Relaxed structures: InGaAlP3

In InGaAlP3, one Ga atom in 4 (site 1 of 2) was replaced by Ge or Pb. All runs used one cell of 24 atoms, in which the atoms and the lattice relaxed.

InGaAlP3 (Pm), relaxed in r2SCAN:
{"group": "Pm", "cell": {"a": 6.883, "b": 3.962, "c": 9.71, "beta": 90.03}, "sites": [["Al", "1a", 0.997, 0, 0.0014], ["Al", "1b", 0.1604, 0.5, 0.6734], ["Ga", "1a", 0.6727, 0, 0.6594], ["Ga", "1b", 0.8363, 0.5, 0.3339], ["In", "1a", 0.3313, 0, 0.3394], ["In", "1b", 0.5053, 0.5, 0.9921], ["P", "1a", 0.3189, 0, 0.0793], ["P", "1a", 0.6831, 0, 0.4155], ["P", "1a", 0.9968, 0, 0.7554], ["P", "1b", 0.1483, 0.5, 0.4313], ["P", "1b", 0.5017, 0.5, 0.7302], ["P", "1b", 0.8483, 0.5, 0.0887]]}

InGaAlP3 (Pm), relaxed in PBEsol:
{"group": "Pm", "cell": {"a": 6.86, "b": 3.951, "c": 9.679, "beta": 90.03}, "sites": [["Al", "1a", 0.9966, 0, 0.0014], ["Al", "1b", 0.1608, 0.5, 0.6738], ["Ga", "1a", 0.6729, 0, 0.6594], ["Ga", "1b", 0.8358, 0.5, 0.3338], ["In", "1a", 0.3312, 0, 0.3395], ["In", "1b", 0.5053, 0.5, 0.992], ["P", "1a", 0.3194, 0, 0.0794], ["P", "1a", 0.6828, 0, 0.4154], ["P", "1a", 0.9966, 0, 0.7552], ["P", "1b", 0.1483, 0.5, 0.4311], ["P", "1b", 0.5024, 0.5, 0.7301], ["P", "1b", 0.8478, 0.5, 0.0888]]}

InGaAlP3 (Pm), relaxed in r2SCAN+rVV10:
{"group": "Pm", "cell": {"a": 6.864, "b": 3.951, "c": 9.684, "beta": 90.03}, "sites": [["Al", "1a", 0.9968, 0, 0.0015], ["Al", "1b", 0.1604, 0.5, 0.6735], ["Ga", "1a", 0.6728, 0, 0.6593], ["Ga", "1b", 0.8362, 0.5, 0.3339], ["In", "1a", 0.3313, 0, 0.3394], ["In", "1b", 0.5056, 0.5, 0.992], ["P", "1a", 0.319, 0, 0.0793], ["P", "1a", 0.6831, 0, 0.4154], ["P", "1a", 0.9966, 0, 0.7555], ["P", "1b", 0.1481, 0.5, 0.4314], ["P", "1b", 0.5019, 0.5, 0.7299], ["P", "1b", 0.8482, 0.5, 0.0889]]}

InGaAlP3 (Pm), relaxed in HSE06:
{"group": "Pm", "cell": {"a": 6.882, "b": 3.963, "c": 9.717, "beta": 90.03}, "sites": [["Al", "1a", 0.9973, 0, 0.001], ["Al", "1b", 0.1608, 0.5, 0.6733], ["Ga", "1a", 0.6725, 0, 0.6598], ["Ga", "1b", 0.8364, 0.5, 0.3336], ["In", "1a", 0.3311, 0, 0.3395], ["In", "1b", 0.5047, 0.5, 0.9925], ["P", "1a", 0.319, 0, 0.0797], ["P", "1a", 0.6824, 0, 0.4154], ["P", "1a", 0.9974, 0, 0.7551], ["P", "1b", 0.149, 0.5, 0.4312], ["P", "1b", 0.5014, 0.5, 0.731], ["P", "1b", 0.8481, 0.5, 0.0879]]}

InGaAlP3 (Pm), relaxed in PBE0:
{"group": "Pm", "cell": {"a": 6.876, "b": 3.959, "c": 9.711, "beta": 90.04}, "sites": [["Al", "1a", 0.9972, 0, 0.001], ["Al", "1b", 0.1608, 0.5, 0.6732], ["Ga", "1a", 0.6725, 0, 0.6598], ["Ga", "1b", 0.8363, 0.5, 0.3337], ["In", "1a", 0.3312, 0, 0.3394], ["In", "1b", 0.5048, 0.5, 0.9925], ["P", "1a", 0.3191, 0, 0.0797], ["P", "1a", 0.6824, 0, 0.4155], ["P", "1a", 0.9973, 0, 0.7551], ["P", "1b", 0.149, 0.5, 0.4311], ["P", "1b", 0.5015, 0.5, 0.7311], ["P", "1b", 0.848, 0.5, 0.088]]}

Ge substituting for Ga (site 1 of 2) in InGaAlP3 (Pm), 1 in 4, spin-polarized, relaxed in r2SCAN:
24
Lattice="0 -7.9682 0 6.9097 -3.9841 -0.0084 -0.0119 3.9841 9.6861" pbc="T T T"
Al 0.02 -7.968 0.006
Al 0.005 -3.984 0.026
P 4.704 -3.984 0.745
P 4.695 -7.968 0.772
P 1.046 -5.978 0.85
P 1.046 -1.99 0.85
Ga 1.124 -5.973 3.237
Ga 1.124 -1.996 3.237
In 4.624 -7.968 3.302
In 4.618 -3.984 3.274
P 2.188 -3.984 4.011
P 2.189 0 4.026
P 5.881 -5.97 4.166
P 5.881 -1.998 4.166
Ga 2.253 -3.984 6.375
Ge 2.267 0 6.43
Al 5.798 -5.97 6.514
Al 5.798 -1.998 6.514
P 3.461 -5.927 7.059
P 3.461 -2.042 7.059
P 0.014 -3.984 7.303
P 6.865 -3.984 7.321
In 3.406 -5.972 9.606
In 3.406 -1.996 9.606

Ge substituting for Ga (site 1 of 2) in InGaAlP3 (Pm), 1 in 4, spin-polarized, relaxed in PBEsol:
24
Lattice="0 -7.9446 0 6.8778 -3.9723 -0.0127 -0.0179 3.9723 9.6537" pbc="T T T"
Al 0.025 -7.945 0.011
Al 0.013 -3.972 0.027
P 4.68 -3.972 0.743
P 4.67 -7.945 0.757
P 1.046 -5.96 0.852
P 1.046 -1.985 0.852
Ga 1.12 -5.953 3.228
Ga 1.12 -1.992 3.228
In 4.6 -7.945 3.281
In 4.594 -3.972 3.262
P 2.176 -3.972 3.998
P 2.178 0 4.009
P 5.849 -5.953 4.147
P 5.849 -1.991 4.147
Ga 2.232 -3.972 6.353
Ge 2.246 0 6.398
Al 5.766 -5.96 6.492
Al 5.766 -1.985 6.492
P 3.431 -5.921 7.032
P 3.431 -2.024 7.032
P 0.012 -3.972 7.282
P 6.84 -3.972 7.288
In 3.384 -5.958 9.57
In 3.384 -1.986 9.57

Ge substituting for Ga (site 1 of 2) in InGaAlP3 (Pm), 1 in 4, spin-polarized, relaxed in r2SCAN+rVV10:
24
Lattice="0 -7.9165 0 6.9053 -3.9583 -0.008 -0.0113 3.9583 9.6604" pbc="T T T"
Al 0.025 -7.917 0.009
Al 6.902 -7.917 0.02
P 4.709 -3.958 0.747
P 4.686 -7.917 0.768
P 1.049 -5.936 0.85
P 1.049 -1.981 0.85
Ga 1.127 -5.931 3.227
Ga 1.127 -1.985 3.227
In 4.616 -7.917 3.292
In 4.62 -3.958 3.268
P 2.196 -3.958 4
P 2.19 0 4.015
P 5.885 -5.935 4.155
P 5.885 -1.982 4.155
Ga 2.256 -3.958 6.356
Ge 2.233 0 6.408
Al 5.793 -5.943 6.497
Al 5.793 -1.974 6.497
P 3.465 -5.913 7.037
P 3.465 -2.003 7.037
P 0.029 -3.958 7.287
P 6.838 -3.958 7.304
In 3.401 -5.94 9.579
In 3.401 -1.976 9.579

Pb substituting for Ga (site 1 of 2) in InGaAlP3 (Pm), 1 in 4, spin-polarized, relaxed in r2SCAN:
24
Lattice="0 -8.0084 0 6.9839 -4.0042 -0.0056 -0.0078 4.0042 9.8061" pbc="T T T"
Al 6.944 -8.008 0.037
P 1.052 -5.99 0.818
P 4.768 -4.004 0.767
P 1.052 -2.019 0.818
P 4.758 -8.008 0.862
Ga 1.14 -5.984 3.21
Ga 1.14 -2.025 3.21
In 4.687 -4.004 3.319
In 4.715 -8.008 3.372
P 2.226 0 3.823
P 2.231 -4.004 4.054
P 5.977 -5.992 4.227
P 5.977 -2.016 4.227
Ga 2.31 -4.004 6.453
Pb 2.188 0 6.497
Al 5.857 -6.019 6.591
Al 5.857 -1.989 6.591
P 3.584 -5.856 7.235
P 3.584 -2.152 7.235
P 0.039 -4.004 7.389
P 6.678 -4.004 7.51
In 3.47 -5.982 9.78
Al 0.012 -4.004 9.802
In 3.47 -2.027 9.78

Pb substituting for Ga (site 1 of 2) in InGaAlP3 (Pm), 1 in 4, spin-polarized, relaxed in PBEsol:
24
Lattice="0 -7.9861 0 6.955 -3.993 -0.0043 -0.006 3.993 9.7699" pbc="T T T"
Al 6.92 -7.986 0.04
P 1.055 -5.974 0.815
P 4.745 -3.993 0.764
P 1.055 -2.012 0.815
P 4.734 -7.986 0.864
Ga 1.14 -5.966 3.198
Ga 1.14 -2.021 3.198
In 4.668 -3.993 3.306
In 4.691 -7.986 3.367
P 2.214 0 3.823
P 2.224 -3.993 4.038
P 5.952 -5.975 4.206
P 5.952 -2.011 4.206
Ga 2.297 -3.993 6.426
Pb 2.172 0 6.483
Al 5.835 -6.011 6.565
Al 5.835 -1.975 6.565
P 3.565 -5.839 7.208
P 3.565 -2.147 7.208
P 0.046 -3.993 7.36
P 6.642 -3.993 7.482
In 3.46 -5.964 9.741
In 3.46 -2.022 9.741
Al 0.018 -3.993 9.767

Pb substituting for Ga (site 1 of 2) in InGaAlP3 (Pm), 1 in 4, spin-polarized, relaxed in r2SCAN+rVV10:
24
Lattice="0 -7.9807 0 6.9661 -3.9904 -0.007 -0.0097 3.9904 9.7747" pbc="T T T"
Al 6.924 -7.981 0.039
P 1.051 -5.969 0.815
P 4.757 -3.99 0.762
P 1.051 -2.012 0.815
P 4.743 -7.981 0.864
Ga 1.141 -5.962 3.199
Ga 1.141 -2.019 3.199
In 4.676 -3.99 3.306
In 4.702 -7.981 3.368
P 2.221 0 3.813
P 2.228 -3.99 4.039
P 5.966 -5.971 4.211
P 5.966 -2.01 4.211
Ga 2.305 -3.99 6.43
Pb 2.164 0 6.478
Al 5.841 -6.005 6.568
Al 5.841 -1.976 6.568
P 3.572 -5.842 7.206
P 3.572 -2.138 7.206
P 0.045 -3.99 7.365
P 6.642 -3.99 7.489
In 3.458 -5.961 9.745
In 3.458 -2.019 9.745
Al 0.013 -3.99 9.772
